Relaxed structures: HfZrS2Se2

Sheets with different numbers of (001) layers were taken from layered HfZrS2Se2, stacked as in the bulk. Indices refer to the conventional cell of the ordered crystal (P21/m). Each sheet stands free in vacuum, and its atoms and in-plane lattice relaxed.

HfZrS2Se2 (P21/m), relaxed in r2SCAN+D3(BJ)-ATM (our DFT code):
{"group": "P2_1/m", "cell": {"a": 6.427, "b": 3.716, "c": 12.244, "beta": 90.73}, "sites": [["Hf", "2e", 0.2556, 0.25, 0.2482], ["S", "2e", 0.4104, 0.75, 0.1343], ["S", "2e", 0.4167, 0.75, 0.6337], ["Se", "2e", 0.0845, 0.75, 0.879], ["Se", "2e", 0.0888, 0.75, 0.3787], ["Zr", "2e", 0.2538, 0.25, 0.748]]}

A sheet of HfZrS2Se2 (P21/m), 1 layer, relaxed in HSE06+D3 (VASP):
6
Lattice="3.7043 0 0 0 6.4083 0 0 0 16.2135" pbc="T T F"
Se 2.778 0.551 6.514
S 0.926 3.811 6.707
Zr 0.926 1.665 8.117
Hf 2.778 4.814 8.102
S 2.778 2.718 9.517
Se 0.926 5.91 9.697

A sheet of HfZrS2Se2 (P21/m), 1 layer, relaxed in rVV10 (our DFT code):
6
Lattice="3.7522 0 0 0 6.4851 0 0 0 16.2135" pbc="T T F"
Se 2.814 0.563 6.486
S 0.938 3.855 6.687
Zr 0.938 1.681 8.128
Hf 2.814 4.869 8.091
S 2.814 2.75 9.534
Se 0.938 5.983 9.727

A sheet of HfZrS2Se2 (P21/m), 1 layer, relaxed in r2SCAN+D3(BJ) (our DFT code):
6
Lattice="3.7193 0 0 0 6.4307 0 0 0 16.2135" pbc="T T F"
Se 2.789 0.555 6.515
S 0.93 3.824 6.705
Zr 0.93 1.669 8.12
Hf 2.789 4.83 8.098
S 2.789 2.729 9.518
Se 0.93 5.93 9.697

A sheet of HfZrS2Se2 (P21/m), 1 layer, relaxed in r2SCAN+D3(BJ)-ATM (our DFT code):
6
Lattice="3.7204 0 0 0 6.4326 0 0 0 16.2135" pbc="T T F"
Se 2.79 0.554 6.516
S 0.93 3.825 6.705
Zr 0.93 1.67 8.12
Hf 2.79 4.832 8.098
S 2.79 2.729 9.518
Se 0.93 5.932 9.696

A sheet of HfZrS2Se2 (P21/m), 2 layers, relaxed in HSE06+D3 (VASP):
12
Lattice="3.7004 0 0 0 6.402 0 0 0 22.2865" pbc="T T F"
Se 2.775 0.554 6.416
S 0.925 3.804 6.603
Zr 0.925 1.665 8.021
Hf 2.775 4.809 7.997
S 2.775 2.719 9.422
Se 0.925 5.901 9.59
Se 2.775 0.668 12.697
S 0.925 3.85 12.865
Hf 0.925 1.76 14.289
Zr 2.775 4.904 14.265
S 2.775 2.765 15.684
Se 0.925 6.015 15.871

A sheet of HfZrS2Se2 (P21/m), 2 layers, relaxed in rVV10 (our DFT code):
12
Lattice="3.751 0 0 0 6.4818 0 0 0 22.2865" pbc="T T F"
Se 2.813 0.573 6.478
S 0.938 3.851 6.669
Zr 0.938 1.687 8.124
Hf 2.813 4.87 8.07
S 2.813 2.758 9.536
Se 0.938 5.977 9.705
Se 2.813 0.674 12.581
S 0.938 3.892 12.75
Hf 0.938 1.781 14.216
Zr 2.813 4.964 14.162
S 2.813 2.8 15.617
Se 0.938 6.078 15.809

A sheet of HfZrS2Se2 (P21/m), 2 layers, relaxed in r2SCAN+D3(BJ) (our DFT code):
12
Lattice="3.7154 0 0 0 6.4245 0 0 0 22.2865" pbc="T T F"
Se 2.787 0.564 6.504
S 0.929 3.819 6.684
Zr 0.929 1.673 8.115
Hf 2.787 4.828 8.075
S 2.787 2.736 9.514
Se 0.929 5.922 9.672
Se 2.787 0.669 12.615
S 0.929 3.856 12.772
Hf 0.929 1.763 14.211
Zr 2.787 4.919 14.172
S 2.787 2.773 15.602
Se 0.929 6.028 15.782

A sheet of HfZrS2Se2 (P21/m), 2 layers, relaxed in r2SCAN+D3(BJ)-ATM (our DFT code):
12
Lattice="3.7182 0 0 0 6.4293 0 0 0 22.2865" pbc="T T F"
Se 2.789 0.561 6.486
S 0.93 3.819 6.667
Zr 0.93 1.672 8.095
Hf 2.789 4.83 8.057
S 2.789 2.735 9.493
Se 0.93 5.925 9.653
Se 2.789 0.672 12.633
S 0.93 3.862 12.793
Hf 0.93 1.767 14.229
Zr 2.789 4.924 14.192
S 2.789 2.778 15.62
Se 0.93 6.036 15.801

A sheet of HfZrS2Se2 (P21/m), 4 layers, relaxed in HSE06+D3 (VASP):
24
Lattice="3.6994 0 0 0 6.4014 0 0 0 34.4257" pbc="T T F"
Se 2.775 0.549 6.405
S 0.925 3.797 6.591
Zr 0.925 1.659 8.009
Hf 2.775 4.802 7.985
S 2.775 2.713 9.41
Se 0.925 5.894 9.575
Se 2.775 0.671 12.576
S 0.925 3.843 12.734
Zr 2.775 4.9 14.132
Hf 0.925 1.76 14.165
S 2.775 2.768 15.559
Se 0.925 6.008 15.728
Se 2.775 0.727 18.698
S 0.925 3.967 18.867
Zr 0.925 1.835 20.294
Hf 2.775 4.974 20.26
S 2.775 2.892 21.692
Se 0.925 6.064 21.85
Se 2.775 0.841 24.851
S 0.925 4.021 25.016
Hf 0.925 1.933 26.441
Zr 2.775 5.076 26.416
S 2.775 2.938 27.835
Se 0.925 6.186 28.021

A sheet of HfZrS2Se2 (P21/m), 4 layers, relaxed in rVV10 (our DFT code):
24
Lattice="3.7502 0 0 0 6.4815 0 0 0 34.4257" pbc="T T F"
Se 2.813 0.581 6.476
S 0.938 3.859 6.668
Zr 0.938 1.695 8.123
Hf 2.813 4.877 8.069
S 2.813 2.766 9.535
Se 0.938 5.985 9.705
Se 2.813 0.69 12.573
S 0.938 3.896 12.732
Zr 2.813 4.972 14.143
Hf 0.938 1.795 14.209
S 2.813 2.816 15.617
Se 0.938 6.081 15.785
Se 2.813 0.738 18.641
S 0.938 4.003 18.808
Hf 2.813 5.024 20.217
Zr 0.938 1.847 20.283
S 2.813 2.923 21.693
Se 0.938 6.129 21.853
Se 2.813 0.834 24.721
S 0.938 4.053 24.89
Zr 2.813 5.124 26.303
Hf 0.938 1.942 26.356
S 2.813 2.96 27.758
Se 0.938 6.239 27.949

A sheet of HfZrS2Se2 (P21/m), 4 layers, relaxed in r2SCAN+D3(BJ) (our DFT code):
24
Lattice="3.7133 0 0 0 6.4218 0 0 0 34.4257" pbc="T T F"
Se 2.785 0.56 6.492
S 0.928 3.813 6.672
Zr 0.928 1.669 8.103
Hf 2.785 4.823 8.064
S 2.785 2.731 9.503
Se 0.928 5.917 9.661
Se 2.785 0.678 12.598
S 0.928 3.854 12.748
Zr 2.785 4.919 14.147
Hf 0.928 1.77 14.195
S 2.785 2.782 15.59
Se 0.928 6.025 15.751
Se 2.785 0.731 18.675
S 0.928 3.975 18.835
Hf 2.785 4.987 20.231
Zr 0.928 1.837 20.278
S 2.785 2.902 21.678
Se 0.928 6.078 21.828
Se 2.785 0.84 24.765
S 0.928 4.025 24.923
Zr 2.785 5.088 26.323
Hf 0.928 1.934 26.362
S 2.785 2.943 27.754
Se 0.928 6.197 27.934

A sheet of HfZrS2Se2 (P21/m), 4 layers, relaxed in r2SCAN+D3(BJ)-ATM (our DFT code):
24
Lattice="3.7169 0 0 0 6.4282 0 0 0 34.4257" pbc="T T F"
Se 2.788 0.558 6.442
S 0.929 3.816 6.623
Hf 2.788 4.826 8.013
Zr 0.929 1.669 8.051
S 2.788 2.732 9.45
Se 0.929 5.921 9.61
Se 2.788 0.677 12.581
S 0.929 3.857 12.733
Zr 2.788 4.923 14.131
Hf 0.929 1.77 14.177
S 2.788 2.782 15.572
Se 0.929 6.031 15.734
Se 2.788 0.732 18.691
S 0.929 3.981 18.854
Hf 2.788 4.993 20.248
Zr 0.929 1.84 20.294
S 2.788 2.906 21.693
Se 0.929 6.086 21.845
Se 2.788 0.842 24.816
S 0.929 4.031 24.976
Hf 0.929 1.937 26.412
Zr 2.788 5.094 26.375
S 2.788 2.947 27.803
Se 0.929 6.205 27.984
